Relaxed structures: SnSSe

In SnSSe, every Sn atom was replaced by Ti, Ge or Hf. Each began in the structure of SnSSe, and the atoms and the lattice relaxed within its symmetry.

SnSSe (P-3m1), relaxed in PBE+D3(BJ) (GPAW):
{"group": "P-3m1", "cell": {"a": 3.749, "c": 11.785}, "sites": [["S", "2d", "1/3", "2/3", 0.6229], ["Se", "2d", "1/3", "2/3", 0.1373], ["Sn", "1a", 0, 0, 0], ["Sn", "1b", 0, 0, 0.5]]}

SnSSe (P-3m1), relaxed in rVV10 (VASP):
{"group": "P-3m1", "cell": {"a": 3.839, "c": 11.905}, "sites": [["S", "2d", "1/3", "2/3", 0.6228], ["Se", "2d", "1/3", "2/3", 0.1379], ["Sn", "1a", 0, 0, 0], ["Sn", "1b", 0, 0, 0.5]]}

TiSSe (P-3m1), relaxed in PBE+D3(BJ) (GPAW):
{"group": "P-3m1", "cell": {"a": 3.413, "c": 11.386}, "sites": [["S", "2d", "1/3", "2/3", 0.624], ["Se", "2d", "1/3", "2/3", 0.1393], ["Ti", "1a", 0, 0, 0], ["Ti", "1b", 0, 0, 0.5]]}

TiSSe (P-3m1), relaxed in rVV10 (VASP):
{"group": "P-3m1", "cell": {"a": 3.501, "c": 11.85}, "sites": [["S", "2d", "1/3", "2/3", 0.6184], ["Se", "2d", "1/3", "2/3", 0.1341], ["Ti", "1a", 0, 0, 0], ["Ti", "1b", 0, 0, 0.5]]}

GeSSe (P-3m1), relaxed in rVV10 (VASP):
{"group": "P-3m1", "cell": {"a": 3.585, "c": 11.94}, "sites": [["Ge", "1a", 0, 0, 0], ["Ge", "1b", 0, 0, 0.5], ["S", "2d", "1/3", "2/3", 0.6169], ["Se", "2d", "1/3", "2/3", 0.132]]}

HfSSe (P-3m1), relaxed in rVV10 (VASP):
{"group": "P-3m1", "cell": {"a": 3.73, "c": 12.064}, "sites": [["Hf", "1a", 0, 0, 0], ["Hf", "1b", 0, 0, 0.5], ["S", "2d", "1/3", "2/3", 0.6181], ["Se", "2d", "1/3", "2/3", 0.134]]}

TiSSe (P-3m1), held on the lattice of SnSSe, relaxed in PBE+D3(BJ) (GPAW):
{"group": "P-3m1", "cell": {"a": 3.749, "c": 11.782}, "sites": [["S", "2d", "1/3", "2/3", 0.6079], ["Se", "2d", "1/3", "2/3", 0.1237], ["Ti", "1a", 0, 0, 0], ["Ti", "1b", 0, 0, 0.5]]}

TiSSe (P-3m1), held on the lattice of SnSSe, relaxed in rVV10 (VASP):
{"group": "P-3m1", "cell": {"a": 3.839, "c": 11.9}, "sites": [["S", "2d", "1/3", "2/3", 0.6056], ["Se", "2d", "1/3", "2/3", 0.1224], ["Ti", "1a", 0, 0, 0], ["Ti", "1b", 0, 0, 0.5]]}
